Crystal record: Al3As2Sb (P63mc)

The starting structure is that of AlAs (P6_3mc), with 1/3 of the As replaced by Sb in one ordered arrangement.

Structure relaxed by HSE06 in our DFT code. Relaxed separately: r2SCAN (our DFT code) and the machine-learned potential MACE-MPA-0+D3(BJ).

Computing times, on virtual CPUs of a shared AMD EPYC server
Method | k-points | One run
HSE06 (our DFT code) | 7×7×1 | 69 s on 2 CPUs
HSE06 (VASP) | 7×7×1 | not given
r2SCAN (our DFT code) | 7×7×1 | 36 s on 1 CPU
r2SCAN+rVV10 (VASP) | 7×7×1 | not given
HSE12s (VASP) | 4×4×1 | not given
G0W0@r2SCAN (VASP) | 6×6×1 | not given
MACE-MPA-0+D3(BJ) | n/a | under 1 s on 1 CPU
One run is the wall time to compute the 12-atom cell from scratch, at fixed geometry with those k-points, plus any analysis of its bands, orbitals and charges, which differs between methods.

Spin-orbit coupling is left out of the properties listed below, though the crystal holds Sb.

The crystal is hexagonal (P63mc). Its primitive cell in extended XYZ format, in Å:
12
Lattice="4.121 0 0 -2.0605 3.5689 0 0 0 20.3813" pbc="T T T"
Al 0 2.379 20.243
Al 2.061 1.19 3.554
Al 0 2.379 6.802
Al 2.061 1.19 10.052
Al 0 2.379 13.745
Al 2.061 1.19 16.992
As 2.061 1.19 6.024
As 0 2.379 9.278
As 0 2.379 16.215
As 2.061 1.19 19.469
Sb 0 2.379 2.525
Sb 2.061 1.19 12.716

Band gap (eV): HSE06 gives 1.40, r2SCAN gives 1.14
Formation energy (eV/atom): HSE06 gives −0.469, r2SCAN gives −0.464, MACE-MPA-0+D3(BJ) gives −0.284
Volume per atom (Å³): HSE06 gives 24.98, r2SCAN gives 24.99, MACE-MPA-0+D3(BJ) gives 24.54
Bulk modulus (GPa): MACE-MPA-0+D3(BJ) gives 78

In HSE06 the gap is direct; the valence edge is mainly Sb p; the conduction edge is mainly Al s and As s. Local-orbital LDA in the program CP2K disagrees on the band gap, giving 0.64 eV. WC in the program GPAW disagrees on the band gap, giving 0.67 eV.

At 0 K, PBEsol in our DFT code finds no imaginary vibration at the zone centre.